Hexagonal AgNiAl2 from first principles

AgNiAl2 was modelled from AgCuAl2 (P-6m2; itself made from AgAl by substitution) by replacing Cu by Ni.

Method
We optimised the atoms and lattice with plane-wave PBE in GPAW, keeping the symmetry. For comparison we relaxed it with the machine-learned potential PET-OMat-S.

Computing times, on virtual CPUs of a shared server
Method | k-points | One run
PBE (GPAW) | 14×14×4 | 82 s on 2 CPUs
r2SCAN (VASP) | 14×14×4 | not given
PET-OMat-S | n/a | under 1 s on 1 CPU
One run is the wall time to compute the 4-atom cell from scratch, at fixed geometry with those k-points, plus any analysis of its bands, orbitals and charges, which differs between methods.

The properties listed below are for a state with no moment on Ni. The plasma energy is the unscreened one, from the bands' slopes on the Fermi surface, which was sampled on a fine grid of its own, and not on the k-mesh. It is not the plasmon's energy, which is shifted by transitions between bands. Among metals that have been measured, Drude fits to optical data mostly come within 10% of such values for simple and noble metals. They are up to about 40% lower for transition metals and their compounds, and lower still for strongly correlated ones. The mean over directions is a root mean square. The product ρλ of resistivity and mean free path follows from the Fermi surface alone, which was sampled on a fine grid of its own, and not on the k-mesh. It assumes one mean free path λ for all electrons, and gives neither ρ nor λ by itself. The smaller it is, the less resistivity a thin film's or wire's surfaces add. As a guide to real films it is rough: among metals that have been measured, fits to resistivity against thickness match it for some, and are larger for most, at times tenfold. The mean over directions is a harmonic one.

Structure
Hexagonal, P-6m2 (No. 187), with a = 2.884 Å, c = 8.202 Å
Al 2g (0, 0, 0.221)
Ni 1e (2/3, 1/3, 0)
Ag 1f (2/3, 1/3, 1/2)

Properties
Formation energy (eV/atom): PBE gives −0.265, PET-OMat-S gives −0.257
Volume per atom (Å³): PBE gives 14.77, PET-OMat-S gives 14.62
Drude plasma energy (mean over directions), in eV: PBE gives 6.25
Resistivity times mean free path, ρλ (mean over directions), in 10⁻¹⁶ Ω m²: PBE gives 10.3

It has no band gap in PBE.

Stability
At 0 K, PET-OMat-S finds no imaginary vibration in a supercell of 64 atoms.